Relaxed structures: ZrTiO4

Biaxial strain was applied to ZrTiO4 in the (010) plane. Positive strain is tensile. Indices refer to the conventional cell of the ordered crystal (P21212). The atoms and the rest of the lattice relaxed, so that the only stress is the imposed one.

ZrTiO4 (P21212), relaxed in PBE (VASP):
{"group": "P2_12_12", "cell": {"a": 4.766, "b": 5.132, "c": 5.704}, "sites": [["O", "4c", 0.2172, 0.8395, 0.3528], ["O", "4c", 0.237, 0.3241, 0.1235], ["Ti", "2a", 0, 0, 0.0701], ["Zr", "2b", 0, 0.5, 0.4222]]}

ZrTiO4 (P21212), -0.5% biaxial strain in the (010) plane, relaxed in PBE (VASP):
{"group": "P2_12_12", "cell": {"a": 4.742, "b": 5.155, "c": 5.675}, "sites": [["O", "4c", 0.217, 0.8391, 0.3528], ["O", "4c", 0.2376, 0.3235, 0.1238], ["Ti", "2a", 0, 0, 0.071], ["Zr", "2b", 0, 0.5, 0.4213]]}

ZrTiO4 (P21212), -1% biaxial strain in the (010) plane, relaxed in PBE (VASP):
{"group": "P2_12_12", "cell": {"a": 4.718, "b": 5.178, "c": 5.647}, "sites": [["O", "4c", 0.2169, 0.8386, 0.3528], ["O", "4c", 0.2382, 0.3228, 0.1241], ["Ti", "2a", 0, 0, 0.0719], ["Zr", "2b", 0, 0.5, 0.4203]]}

ZrTiO4 (P21212), -1.5% biaxial strain in the (010) plane, relaxed in PBE (VASP):
{"group": "P2_12_12", "cell": {"a": 4.694, "b": 5.201, "c": 5.618}, "sites": [["O", "4c", 0.2168, 0.8381, 0.3528], ["O", "4c", 0.2389, 0.3221, 0.1243], ["Ti", "2a", 0, 0, 0.0728], ["Zr", "2b", 0, 0.5, 0.4194]]}

ZrTiO4 (P21212), -1.5% biaxial strain in the (010) plane, other dimensions held, relaxed in PBE (VASP):
{"group": "P2_12_12", "cell": {"a": 4.694, "b": 5.132, "c": 5.618}, "sites": [["O", "4c", 0.2183, 0.8379, 0.3501], ["O", "4c", 0.2394, 0.3213, 0.1265], ["Ti", "2a", 0, 0, 0.0703], ["Zr", "2b", 0, 0.5, 0.4219]]}
